Relaxed structures: Sb2Te3

One point defect at a time was put into strained Sb2Te3: Sb vacancy; Te-on-Sb antisite; Te vacancy (3-fold site). The perfect cell has 35 atoms. Its lattice was held, and the atoms relaxed.

Sb2Te3 (R-3m), under -1% of biaxial strain in the (0001) plane, relaxed in PBE+D3(BJ) (VASP):
{"group": "R-3m", "cell": {"a": 4.229, "c": 30.194}, "sites": [["Sb", "6c", 0, 0, 0.3986], ["Te", "3a", 0, 0, 0], ["Te", "6c", 0, 0, 0.211]]}

A neutral Sb vacancy in Sb2Te3 (R-3m), under -1% of biaxial strain in the (0001) plane, 35-atom cell, relaxed in PBE+D3(BJ) (VASP):
{"group": "R3", "cell": {"a": 11.189, "c": 30.194}, "sites": [["Sb", "3a", 0, 0, 0.744], ["Sb", "9b", 0.0459, 0.806, 0.4093], ["Sb", "9b", 0.0498, 0.8042, 0.21], ["Sb", "9b", 0.1332, 0.4323, 0.7467], ["Sb", "9b", 0.1432, 0.4212, 0.5428], ["Te", "3a", 0, 0, 0.1421], ["Te", "3a", 0, 0, 0.3524], ["Te", "3a", 0, 0, 0.9314], ["Te", "9b", 0.0435, 0.8086, 0.0197], ["Te", "9b", 0.0447, 0.8177, 0.5961], ["Te", "9b", 0.0475, 0.8087, 0.809], ["Te", "9b", 0.1397, 0.4275, 0.9327], ["Te", "9b", 0.1433, 0.4298, 0.3532], ["Te", "9b", 0.1498, 0.4365, 0.1433]]}

A neutral Te-on-Sb antisite in Sb2Te3 (R-3m), under -1% of biaxial strain in the (0001) plane, 35-atom cell, spin-polarized, relaxed in PBE+D3(BJ) (VASP):
{"group": "R3", "cell": {"a": 11.189, "c": 30.194}, "sites": [["Sb", "3a", 0, 0, 0.7449], ["Sb", "9b", 0.0468, 0.8102, 0.2088], ["Sb", "9b", 0.0478, 0.8094, 0.41], ["Sb", "9b", 0.14, 0.4287, 0.7438], ["Sb", "9b", 0.1439, 0.429, 0.5412], ["Te", "3a", 0, 0, 0.1433], ["Te", "3a", 0, 0, 0.3529], ["Te", "3a", 0, 0, 0.5422], ["Te", "3a", 0, 0, 0.9317], ["Te", "9b", 0.0448, 0.8055, 0.0189], ["Te", "9b", 0.0485, 0.805, 0.6003], ["Te", "9b", 0.0493, 0.8095, 0.8092], ["Te", "9b", 0.1417, 0.4272, 0.9325], ["Te", "9b", 0.1426, 0.428, 0.143], ["Te", "9b", 0.1426, 0.4291, 0.3539]]}

A neutral Te vacancy (3-fold site) in Sb2Te3 (R-3m), under -1% of biaxial strain in the (0001) plane, 35-atom cell, relaxed in PBE+D3(BJ) (VASP):
{"group": "R3", "cell": {"a": 11.189, "c": 30.194}, "sites": [["Sb", "3a", 0, 0, 0.1143], ["Sb", "3a", 0, 0, 0.3158], ["Sb", "9b", 0.0446, 0.827, 0.9806], ["Sb", "9b", 0.0477, 0.8099, 0.7803], ["Sb", "9b", 0.1406, 0.4326, 0.1119], ["Sb", "9b", 0.1428, 0.4278, 0.3153], ["Te", "3a", 0, 0, 0.5038], ["Te", "3a", 0, 0, 0.7147], ["Te", "9b", 0.0392, 0.802, 0.3794], ["Te", "9b", 0.0505, 0.8067, 0.5928], ["Te", "9b", 0.0505, 0.8101, 0.17], ["Te", "9b", 0.1412, 0.4272, 0.7149], ["Te", "9b", 0.142, 0.4227, 0.926], ["Te", "9b", 0.1483, 0.4334, 0.5045]]}
